Relaxed structures: TaPd

Biaxial strain was applied to TaPd in the (001) plane. Positive strain is tensile. The atoms and the rest of the lattice relaxed, so that the only stress is the imposed one.

TaPd (P4/nmm), relaxed in optB88-vdW (CP2K):
{"group": "P4/nmm", "origin": 2, "cell": {"a": 3.312, "c": 6.073}, "sites": [["Pd", "2c", 0.25, 0.25, 0.3682], ["Ta", "2c", 0.25, 0.25, 0.8563]]}

TaPd (P4/nmm), -3% biaxial strain in the (001) plane, relaxed in r2SCAN (our DFT code):
{"group": "P4/nmm", "origin": 2, "cell": {"a": 3.189, "c": 6.329}, "sites": [["Pd", "2c", 0.25, 0.25, 0.368], ["Ta", "2c", 0.25, 0.25, 0.8567]]}

TaPd (P4/nmm), -3% biaxial strain in the (001) plane, relaxed in PBEsol (our DFT code):
{"group": "P4/nmm", "origin": 2, "cell": {"a": 3.18, "c": 6.245}, "sites": [["Pd", "2c", 0.25, 0.25, 0.3692], ["Ta", "2c", 0.25, 0.25, 0.8567]]}

TaPd (P4/nmm), -3% biaxial strain in the (001) plane, relaxed in r2SCAN+rVV10 (VASP):
{"group": "P4/nmm", "origin": 2, "cell": {"a": 3.185, "c": 6.316}, "sites": [["Pd", "2c", 0.25, 0.25, 0.3687], ["Ta", "2c", 0.25, 0.25, 0.8567]]}

TaPd (P4/nmm), -3% biaxial strain in the (001) plane, relaxed in HSE06 (our DFT code):
{"group": "P4/nmm", "origin": 2, "cell": {"a": 3.179, "c": 6.337}, "sites": [["Pd", "2c", 0.25, 0.25, 0.3676], ["Ta", "2c", 0.25, 0.25, 0.856]]}

TaPd (P4/nmm), -3% biaxial strain in the (001) plane, relaxed in HISS (our DFT code):
{"group": "P4/nmm", "origin": 2, "cell": {"a": 3.166, "c": 6.348}, "sites": [["Pd", "2c", 0.25, 0.25, 0.3674], ["Ta", "2c", 0.25, 0.25, 0.856]]}

TaPd (P4/nmm), -1.5% biaxial strain in the (001) plane, relaxed in r2SCAN+rVV10 (VASP):
{"group": "P4/nmm", "origin": 2, "cell": {"a": 3.235, "c": 6.172}, "sites": [["Pd", "2c", 0.25, 0.25, 0.3693], ["Ta", "2c", 0.25, 0.25, 0.856]]}

TaPd (P4/nmm), -1.5% biaxial strain in the (001) plane, relaxed in HSE06 (our DFT code):
{"group": "P4/nmm", "origin": 2, "cell": {"a": 3.228, "c": 6.202}, "sites": [["Pd", "2c", 0.25, 0.25, 0.3685], ["Ta", "2c", 0.25, 0.25, 0.8549]]}

TaPd (P4/nmm), -1.5% biaxial strain in the (001) plane, relaxed in HISS (our DFT code):
{"group": "P4/nmm", "origin": 2, "cell": {"a": 3.215, "c": 6.214}, "sites": [["Pd", "2c", 0.25, 0.25, 0.3684], ["Ta", "2c", 0.25, 0.25, 0.8549]]}

TaPd (P4/nmm), +1.5% biaxial strain in the (001) plane, relaxed in r2SCAN+rVV10 (VASP):
{"group": "P4/nmm", "origin": 2, "cell": {"a": 3.333, "c": 5.957}, "sites": [["Pd", "2c", 0.25, 0.25, 0.3702], ["Ta", "2c", 0.25, 0.25, 0.8551]]}

TaPd (P4/nmm), +1.5% biaxial strain in the (001) plane, relaxed in HSE06 (our DFT code):
{"group": "P4/nmm", "origin": 2, "cell": {"a": 3.326, "c": 5.988}, "sites": [["Pd", "2c", 0.25, 0.25, 0.3697], ["Ta", "2c", 0.25, 0.25, 0.8535]]}

TaPd (P4/nmm), +1.5% biaxial strain in the (001) plane, relaxed in HISS (our DFT code):
{"group": "P4/nmm", "origin": 2, "cell": {"a": 3.313, "c": 6.003}, "sites": [["Pd", "2c", 0.25, 0.25, 0.3697], ["Ta", "2c", 0.25, 0.25, 0.8533]]}

TaPd (P4/nmm), +3% biaxial strain in the (001) plane, relaxed in vdW-DF3-opt1 (Quantum ESPRESSO):
{"group": "P4/nmm", "origin": 2, "cell": {"a": 3.385, "c": 5.832}, "sites": [["Pd", "2c", 0.25, 0.25, 0.3696], ["Ta", "2c", 0.25, 0.25, 0.8557]]}

TaPd (P4/nmm), +3% biaxial strain in the (001) plane, relaxed in r2SCAN+rVV10 (VASP):
{"group": "P4/nmm", "origin": 2, "cell": {"a": 3.382, "c": 5.871}, "sites": [["Pd", "2c", 0.25, 0.25, 0.3704], ["Ta", "2c", 0.25, 0.25, 0.8547]]}

TaPd (P4/nmm), +3% biaxial strain in the (001) plane, relaxed in HSE06 (our DFT code):
{"group": "P4/nmm", "origin": 2, "cell": {"a": 3.376, "c": 5.902}, "sites": [["Pd", "2c", 0.25, 0.25, 0.3702], ["Ta", "2c", 0.25, 0.25, 0.8534]]}

TaPd (P4/nmm), +3% biaxial strain in the (001) plane, relaxed in HISS (our DFT code):
{"group": "P4/nmm", "origin": 2, "cell": {"a": 3.362, "c": 5.915}, "sites": [["Pd", "2c", 0.25, 0.25, 0.3703], ["Ta", "2c", 0.25, 0.25, 0.8529]]}

TaPd (P4/nmm), +3% biaxial strain in the (001) plane, relaxed in optB88-vdW (CP2K):
{"group": "P4/nmm", "origin": 2, "cell": {"a": 3.411, "c": 5.888}, "sites": [["Pd", "2c", 0.25, 0.25, 0.3687], ["Ta", "2c", 0.25, 0.25, 0.8554]]}

TaPd (P4/nmm), +3% biaxial strain in the (001) plane, other dimensions held, relaxed in r2SCAN+rVV10 (VASP):
{"group": "P4/nmm", "origin": 2, "cell": {"a": 3.382, "c": 6.055}, "sites": [["Pd", "2c", 0.25, 0.25, 0.3683], ["Ta", "2c", 0.25, 0.25, 0.8549]]}

TaPd (P4/nmm), +3% biaxial strain in the (001) plane, other dimensions held, relaxed in HSE06 (our DFT code):
{"group": "P4/nmm", "origin": 2, "cell": {"a": 3.376, "c": 6.09}, "sites": [["Pd", "2c", 0.25, 0.25, 0.3675], ["Ta", "2c", 0.25, 0.25, 0.8537]]}

TaPd (P4/nmm), +3% biaxial strain in the (001) plane, other dimensions held, relaxed in HISS (our DFT code):
{"group": "P4/nmm", "origin": 2, "cell": {"a": 3.362, "c": 6.1}, "sites": [["Pd", "2c", 0.25, 0.25, 0.3676], ["Ta", "2c", 0.25, 0.25, 0.8535]]}
